Crystal record: Lu2ZrInO (P4/mmm)

Lu2ZrInO was built from Y2ZrInO (P4/mmm) by replacing Y by Lu.

Our DFT code relaxed the cell in r2SCAN, with our DFT code's soft PAW datasets, plane waves to 500 eV, Gaussian smearing of 0.1 eV. A copy was also relaxed with PBEsol (our DFT code).

Computing times, on virtual CPUs of a shared Intel Xeon server
Method | k-points | One run
r2SCAN (our DFT code) | 8×8×8 | 52 s on 1 CPU
r2SCAN (VASP) | 8×8×8 | not given
PBEsol (our DFT code) | 8×8×8 | 39 s on 1 CPU
mBEEF (VASP) | 8×8×8 | not given
r2SCAN (our DFT code, second run) | 8×8×8 | 37 s on 1 CPU
HSE06 (our DFT code) | 7×7×7 | 49 s on 4 CPUs
HSEsol+SOC (our DFT code) | 7×7×7 | 90 s on 16 CPUs
One run is the wall time to compute the 5-atom cell from scratch, at fixed geometry with those k-points, plus any analysis of its bands, orbitals and charges, which differs between methods.

The plasma energy is the unscreened one, from the bands' slopes on the Fermi surface, which was sampled on a fine grid of its own, and not on the k-mesh. It is not the plasmon's energy, which is shifted by transitions between bands. Among metals that have been measured, Drude fits to optical data mostly come within 10% of such values for simple and noble metals. They are up to about 40% lower for transition metals and their compounds, and lower still for strongly correlated ones. The mean over directions is a root mean square. The product ρλ of resistivity and mean free path follows from the Fermi surface alone, which was sampled on a fine grid of its own, and not on the k-mesh. It assumes one mean free path λ for all electrons, and gives neither ρ nor λ by itself. The smaller it is, the less resistivity a thin film's or wire's surfaces add. As a guide to real films it is rough: among metals that have been measured, fits to resistivity against thickness match it for some, and are larger for most, at times tenfold. The mean over directions is a harmonic one.

Property | r2SCAN | PBEsol
Formation energy (eV/atom) | −1.381 | −1.331
Volume per atom (Å³) | 19.36 | 18.80
Drude plasma energy (mean over directions), in eV | 3.82 | 3.87
Resistivity times mean free path, ρλ (mean over directions), in 10⁻¹⁶ Ω m² | 15.4 | 15.1

It has no band gap in r2SCAN, and the states at the Fermi level are mainly Zr d and Lu d. It has none in HSE06 or HSEsol+SOC either.

At 0 K, the machine-learned potential MACE-MPA-0 finds a vibration that is very soft or unstable.

The crystal is tetragonal (P4/mmm). Its primitive cell in POSCAR format:
Lu2ZrInO
1.0
4.5525 0 0
0 4.5525 0
0 0 4.6714
O Lu Zr In
1 2 1 1
Direct
0 0 0.5
0 0.5 0.5
0.5 0 0.5
0 0 0
0.5 0.5 0